Relaxed structures: ZnBi2Te4

Biaxial strain was applied to a sheet of ZnBi2Te4 in its plane. Positive strain is tensile. Only the atoms relaxed in the strained cells.

A sheet of ZnBi2Te4, +1.2% biaxial strain in its plane, relaxed in PBE (VASP):
7
Lattice="4.3989 0 0 -2.1995 3.8096 0 0 0 23.8021" pbc="T T F"
Te 0 0 6.557
Bi 2.199 1.27 8.274
Te 0 2.54 10.396
Zn 0 0 11.901
Te 2.199 1.27 13.406
Bi 0 2.54 15.528
Te 0 0 17.245

A sheet of ZnBi2Te4, +2.4% biaxial strain in its plane, relaxed in PBE (VASP):
7
Lattice="4.4511 0 0 -2.2255 3.8547 0 0 0 23.8021" pbc="T T F"
Te 0 0 6.626
Bi 2.226 1.285 8.315
Te 0 2.57 10.411
Zn 0 0 11.901
Te 2.226 1.285 13.391
Bi 0 2.57 15.487
Te 0 0 17.176

A sheet of ZnBi2Te4, +3.6% biaxial strain in its plane, relaxed in PBE (VASP):
7
Lattice="4.5032 0 0 -2.2516 3.8999 0 0 0 23.8021" pbc="T T F"
Te 0 0 6.698
Bi 2.252 1.3 8.357
Te 0 2.6 10.429
Zn 0 0 11.901
Te 2.252 1.3 13.374
Bi 0 2.6 15.446
Te 0 0 17.105
